Relaxed structures: InAl2GaSe6

Biaxial strain was applied to a sheet of InAl2GaSe6 in its plane. Positive strain is tensile. Only the atoms relaxed in the strained cells.

A sheet of InAl2GaSe6, relaxed in PBE (GPAW):
10
Lattice="3.8103 0 0 0 7.3562 0 0 0 19.2151" pbc="T T F"
Se 0 3.77 6.472
Se 0 0.197 6.609
In 1.905 2.036 7.317
Al 0 5.633 8.05
Se 1.905 5.124 9.46
Se 1.905 1.42 9.925
Al 0 1.875 11.325
Ga 1.905 5.607 11.948
Se 0 3.905 12.623
Se 0 7.212 12.725

A sheet of InAl2GaSe6, +1.2% biaxial strain in its plane, relaxed in PBE (GPAW):
10
Lattice="3.856 0 0 0 7.4444 0 0 0 19.2151" pbc="T T F"
Se 0 3.792 6.504
Se 0 0.211 6.642
In 1.928 2.055 7.338
Al 0 5.698 8.044
Se 1.928 5.196 9.44
Se 1.928 1.446 9.947
Al 0 1.899 11.331
Ga 1.928 5.676 11.925
Se 0 3.965 12.588
Se 0 7.283 12.694

A sheet of InAl2GaSe6, +2.4% biaxial strain in its plane, relaxed in PBE (GPAW):
10
Lattice="3.9017 0 0 0 7.5327 0 0 0 19.2151" pbc="T T F"
Se 0 3.813 6.536
Se 0 0.225 6.675
In 1.951 2.075 7.361
Al 0 5.764 8.039
Se 1.951 5.267 9.419
Se 1.951 1.471 9.97
Al 0 1.923 11.337
Ga 1.951 5.746 11.901
Se 0 4.024 12.552
Se 0 7.355 12.663

A sheet of InAl2GaSe6, +3.6% biaxial strain in its plane, relaxed in PBE (GPAW):
10
Lattice="3.9475 0 0 0 7.6209 0 0 0 19.2151" pbc="T T F"
Se 0 3.836 6.57
Se 0 0.238 6.709
In 1.974 2.095 7.384
Al 0 5.83 8.033
Se 1.974 5.338 9.398
Se 1.974 1.496 9.993
Al 0 1.947 11.343
Ga 1.974 5.815 11.877
Se 0 4.082 12.515
Se 0 7.427 12.632
